Relaxed structures: MoSiC2

A uniaxial stress strained MoSiC2 along [0001]. Positive strain is tensile. Indices refer to the conventional cell of the ordered crystal (P63mc). The atoms and the rest of the lattice relaxed, so that the only stress is the imposed one.

MoSiC2 (P63mc), -1% uniaxial strain along [0001], relaxed in PBEsol (GPAW):
{"group": "P6_3mc", "cell": {"a": 3.097, "c": 11.014}, "sites": [["C", "2a", 0, 0, 0.009], ["C", "2b", "1/3", "2/3", 0.7351], ["Mo", "2a", 0, 0, 0.3199], ["Si", "2b", "1/3", "2/3", 0.56]]}

MoSiC2 (P63mc), +1% uniaxial strain along [0001], relaxed in PBEsol (GPAW):
{"group": "P6_3mc", "cell": {"a": 3.081, "c": 11.236}, "sites": [["C", "2a", 0, 0, 0.0082], ["C", "2b", "1/3", "2/3", 0.7346], ["Mo", "2a", 0, 0, 0.3208], ["Si", "2b", "1/3", "2/3", 0.5604]]}

MoSiC2 (P63mc), +2% uniaxial strain along [0001], relaxed in PBEsol (GPAW):
{"group": "P6_3mc", "cell": {"a": 3.073, "c": 11.347}, "sites": [["C", "2a", 0, 0, 0.0079], ["C", "2b", "1/3", "2/3", 0.7344], ["Mo", "2a", 0, 0, 0.3212], ["Si", "2b", "1/3", "2/3", 0.5605]]}

MoSiC2 (P63mc), +2% uniaxial strain along [0001], other dimensions held, relaxed in PBEsol (GPAW):
{"group": "P6_3mc", "cell": {"a": 3.088, "c": 11.347}, "sites": [["C", "2a", 0, 0, 0.008], ["C", "2b", "1/3", "2/3", 0.7348], ["Mo", "2a", 0, 0, 0.3209], ["Si", "2b", "1/3", "2/3", 0.5603]]}
